Relaxed structures: Fe6PtNi

The Ni and Pt atoms of Fe6PtNi were arranged in different patterns on the sites that they share. All patterns used one cell of 16 atoms with 4 of these sites, and the atoms and the lattice relaxed.

Fe6PtNi (I4/mmm), spin-polarized, relaxed in PBEsol (Quantum ESPRESSO):
{"group": "I4/mmm", "cell": {"a": 5.087, "c": 7.269}, "sites": [["Fe", "4c", 0, 0.5, 0], ["Fe", "8f", 0.25, 0.25, 0.25], ["Ni", "2b", 0, 0, 0.5], ["Pt", "2a", 0, 0, 0]]}

Fe6PtNi (P4/mmm), P4/mmm order with 67% unlike pairs, spin-polarized, relaxed in PBEsol (Quantum ESPRESSO) (doubtful):
{"group": "P4/mmm", "cell": {"a": 5.602, "c": 3.012}, "sites": [["Fe", "2f", 0, 0.5, 0], ["Fe", "4k", 0.2399, 0.2399, 0.5], ["Ni", "1a", 0, 0, 0], ["Pt", "1c", 0.5, 0.5, 0]]}

Fe6PtNi (P4/mmm), P4/mmm order with 67% unlike pairs, spin-polarized, relaxed in r2SCAN (VASP):
{"group": "P4/mmm", "cell": {"a": 5.722, "c": 2.996}, "sites": [["Fe", "2f", 0, 0.5, 0], ["Fe", "4k", 0.2407, 0.2407, 0.5], ["Ni", "1a", 0, 0, 0], ["Pt", "1c", 0.5, 0.5, 0]]}

Fe6PtNi (P4/mmm), P4/mmm order with 33% unlike pairs, spin-polarized, relaxed in PBEsol (Quantum ESPRESSO):
{"group": "P4/mmm", "cell": {"a": 3.894, "c": 6.228}, "sites": [["Fe", "1c", 0.5, 0.5, 0], ["Fe", "1d", 0.5, 0.5, 0.5], ["Fe", "4i", 0, 0.5, 0.263], ["Ni", "1b", 0, 0, 0.5], ["Pt", "1a", 0, 0, 0]]}

Fe6PtNi (P4/mmm), P4/mmm order with 33% unlike pairs, spin-polarized, relaxed in r2SCAN (VASP) (doubtful: it relaxed to a cell whose proportions differ from the given one's by over 8%):
{"group": "P4/mmm", "cell": {"a": 4.054, "c": 5.979}, "sites": [["Fe", "1c", 0.5, 0.5, 0], ["Fe", "1d", 0.5, 0.5, 0.5], ["Fe", "4i", 0, 0.5, 0.2604], ["Ni", "1b", 0, 0, 0.5], ["Pt", "1a", 0, 0, 0]]}
